Relaxed structures: Lu2Mo2C3

Biaxial strain was applied to Lu2Mo2C3 in the (001) plane. Positive strain is tensile. The atoms and the rest of the lattice relaxed, so that the only stress is the imposed one.

Lu2Mo2C3 (C2/m), relaxed in r2SCAN (VASP):
{"group": "C2/m", "cell": {"a": 11.225, "b": 3.335, "c": 5.586, "beta": 109.15}, "sites": [["C", "2a", 0, 0, 0], ["C", "4i", 0.2303, 0.5, 0.7531], ["Lu", "4i", 0.1158, 0.5, 0.3182], ["Mo", "4i", 0.1478, 0, 0.8671]]}

Lu2Mo2C3 (C2/m), relaxed in PBEsol (VASP):
{"group": "C2/m", "cell": {"a": 11.153, "b": 3.295, "c": 5.541, "beta": 109.48}, "sites": [["C", "2a", 0, 0, 0], ["C", "4i", 0.2324, 0.5, 0.7532], ["Lu", "4i", 0.1161, 0.5, 0.3181], ["Mo", "4i", 0.1471, 0, 0.8639]]}

Lu2Mo2C3 (C2/m), -1.5% biaxial strain in the (001) plane, relaxed in r2SCAN (VASP):
{"group": "C2/m", "cell": {"a": 11.054, "b": 3.285, "c": 5.642, "beta": 109.0}, "sites": [["C", "2a", 0, 0, 0], ["C", "4i", 0.2308, 0.5, 0.7508], ["Lu", "4i", 0.1154, 0.5, 0.3195], ["Mo", "4i", 0.148, 0, 0.8674]]}

Lu2Mo2C3 (C2/m), -1.5% biaxial strain in the (001) plane, relaxed in PBEsol (VASP):
{"group": "C2/m", "cell": {"a": 10.985, "b": 3.246, "c": 5.595, "beta": 109.33}, "sites": [["C", "2a", 0, 0, 0], ["C", "4i", 0.2331, 0.5, 0.751], ["Lu", "4i", 0.1155, 0.5, 0.3199], ["Mo", "4i", 0.1473, 0, 0.8643]]}

Lu2Mo2C3 (C2/m), -0.75% biaxial strain in the (001) plane, relaxed in r2SCAN (VASP):
{"group": "C2/m", "cell": {"a": 11.138, "b": 3.31, "c": 5.614, "beta": 109.07}, "sites": [["C", "2a", 0, 0, 0], ["C", "4i", 0.2306, 0.5, 0.752], ["Lu", "4i", 0.1157, 0.5, 0.319], ["Mo", "4i", 0.1478, 0, 0.8672]]}

Lu2Mo2C3 (C2/m), -0.75% biaxial strain in the (001) plane, relaxed in PBEsol (VASP):
{"group": "C2/m", "cell": {"a": 11.069, "b": 3.271, "c": 5.568, "beta": 109.4}, "sites": [["C", "2a", 0, 0, 0], ["C", "4i", 0.2327, 0.5, 0.7521], ["Lu", "4i", 0.1159, 0.5, 0.319], ["Mo", "4i", 0.1472, 0, 0.8641]]}

Lu2Mo2C3 (C2/m), +0.75% biaxial strain in the (001) plane, relaxed in r2SCAN (VASP):
{"group": "C2/m", "cell": {"a": 11.307, "b": 3.36, "c": 5.561, "beta": 109.25}, "sites": [["C", "2a", 0, 0, 0], ["C", "4i", 0.23, 0.5, 0.7542], ["Lu", "4i", 0.1158, 0.5, 0.3173], ["Mo", "4i", 0.1477, 0, 0.867]]}

Lu2Mo2C3 (C2/m), +0.75% biaxial strain in the (001) plane, relaxed in PBEsol (VASP):
{"group": "C2/m", "cell": {"a": 11.236, "b": 3.32, "c": 5.516, "beta": 109.53}, "sites": [["C", "2a", 0, 0, 0], ["C", "4i", 0.232, 0.5, 0.7541], ["Lu", "4i", 0.1163, 0.5, 0.3172], ["Mo", "4i", 0.1471, 0, 0.8638]]}

Lu2Mo2C3 (C2/m), +1.5% biaxial strain in the (001) plane, relaxed in r2SCAN (VASP):
{"group": "C2/m", "cell": {"a": 11.391, "b": 3.385, "c": 5.536, "beta": 109.31}, "sites": [["C", "2a", 0, 0, 0], ["C", "4i", 0.2297, 0.5, 0.7551], ["Lu", "4i", 0.1159, 0.5, 0.3166], ["Mo", "4i", 0.1477, 0, 0.8671]]}

Lu2Mo2C3 (C2/m), +1.5% biaxial strain in the (001) plane, relaxed in PBEsol (VASP):
{"group": "C2/m", "cell": {"a": 11.32, "b": 3.345, "c": 5.492, "beta": 109.61}, "sites": [["C", "2a", 0, 0, 0], ["C", "4i", 0.2316, 0.5, 0.7551], ["Lu", "4i", 0.1165, 0.5, 0.3164], ["Mo", "4i", 0.147, 0, 0.8637]]}

Lu2Mo2C3 (C2/m), +1.5% biaxial strain in the (001) plane, other dimensions held, relaxed in r2SCAN (VASP):
{"group": "C2/m", "cell": {"a": 11.391, "b": 3.385, "c": 5.596, "beta": 109.42}, "sites": [["C", "2a", 0, 0, 0], ["C", "4i", 0.2291, 0.5, 0.755], ["Lu", "4i", 0.1162, 0.5, 0.3169], ["Mo", "4i", 0.1479, 0, 0.8687]]}

Lu2Mo2C3 (C2/m), +1.5% biaxial strain in the (001) plane, other dimensions held, relaxed in PBEsol (VASP):
{"group": "C2/m", "cell": {"a": 11.32, "b": 3.345, "c": 5.55, "beta": 109.74}, "sites": [["C", "2a", 0, 0, 0], ["C", "4i", 0.2309, 0.5, 0.7549], ["Lu", "4i", 0.1169, 0.5, 0.3163], ["Mo", "4i", 0.1472, 0, 0.8654]]}
